Relaxed structures: MgZnSc4Se8

Biaxial strain was applied to MgZnSc4Se8 in the (001) plane. Positive strain is tensile. The atoms and the rest of the lattice relaxed, so that the only stress is the imposed one.

MgZnSc4Se8 (F-43m), -0.5% biaxial strain in the (001) plane, relaxed in r2SCAN (VASP):
{"group": "I-4m2", "cell": {"a": 7.806, "c": 11.159}, "sites": [["Mg", "2b", 0, 0, 0.5], ["Sc", "8i", 0, 0.2501, 0.125], ["Se", "8i", 0, 0.2423, 0.8807], ["Se", "8i", 0, 0.263, 0.3664], ["Zn", "2d", 0, 0.5, 0.75]]}

MgZnSc4Se8 (F-43m), -0.5% biaxial strain in the (001) plane, relaxed in PBEsol (Quantum ESPRESSO):
{"group": "I-4m2", "cell": {"a": 7.734, "c": 11.064}, "sites": [["Mg", "2b", 0, 0, 0.5], ["Sc", "8i", 0, 0.2498, 0.1248], ["Se", "8i", 0, 0.2425, 0.8808], ["Se", "8i", 0, 0.2639, 0.3657], ["Zn", "2d", 0, 0.5, 0.75]]}

MgZnSc4Se8 (F-43m), +0.5% biaxial strain in the (001) plane, relaxed in r2SCAN (VASP):
{"group": "I-4m2", "cell": {"a": 7.884, "c": 11.026}, "sites": [["Mg", "2b", 0, 0, 0.5], ["Sc", "8i", 0, 0.2501, 0.1251], ["Se", "8i", 0, 0.2396, 0.8783], ["Se", "8i", 0, 0.266, 0.3691], ["Zn", "2d", 0, 0.5, 0.75]]}

MgZnSc4Se8 (F-43m), +0.5% biaxial strain in the (001) plane, relaxed in PBEsol (Quantum ESPRESSO):
{"group": "I-4m2", "cell": {"a": 7.812, "c": 10.92}, "sites": [["Mg", "2b", 0, 0, 0.5], ["Sc", "8i", 0, 0.2497, 0.875], ["Se", "8i", 0, 0.2395, 0.1218], ["Se", "8i", 0, 0.2673, 0.6312], ["Zn", "2c", 0, 0.5, 0.25]]}

MgZnSc4Se8 (F-43m), +1% biaxial strain in the (001) plane, relaxed in r2SCAN (VASP):
{"group": "I-4m2", "cell": {"a": 7.923, "c": 10.958}, "sites": [["Mg", "2b", 0, 0, 0.5], ["Sc", "8i", 0, 0.2501, 0.8749], ["Se", "8i", 0, 0.2382, 0.1229], ["Se", "8i", 0, 0.2675, 0.6295], ["Zn", "2c", 0, 0.5, 0.25]]}

MgZnSc4Se8 (F-43m), +1% biaxial strain in the (001) plane, relaxed in PBEsol (Quantum ESPRESSO):
{"group": "I-4m2", "cell": {"a": 7.851, "c": 10.845}, "sites": [["Mg", "2b", 0, 0, 0.5], ["Sc", "8i", 0, 0.2496, 0.1251], ["Se", "8i", 0, 0.238, 0.8767], ["Se", "8i", 0, 0.269, 0.3704], ["Zn", "2d", 0, 0.5, 0.75]]}

MgZnSc4Se8 (F-43m), +1% biaxial strain in the (001) plane, other dimensions held, relaxed in r2SCAN (VASP):
{"group": "I-4m2", "cell": {"a": 7.923, "c": 11.094}, "sites": [["Mg", "2b", 0, 0, 0.5], ["Sc", "8i", 0, 0.2502, 0.8749], ["Se", "8i", 0, 0.2392, 0.1213], ["Se", "8i", 0, 0.2663, 0.6313], ["Zn", "2c", 0, 0.5, 0.25]]}

MgZnSc4Se8 (F-43m), +1% biaxial strain in the (001) plane, other dimensions held, relaxed in PBEsol (Quantum ESPRESSO):
{"group": "I-4m2", "cell": {"a": 7.851, "c": 10.993}, "sites": [["Mg", "2b", 0, 0, 0.5], ["Sc", "8i", 0, 0.2498, 0.125], ["Se", "8i", 0, 0.2392, 0.8786], ["Se", "8i", 0, 0.2675, 0.3682], ["Zn", "2d", 0, 0.5, 0.75]]}
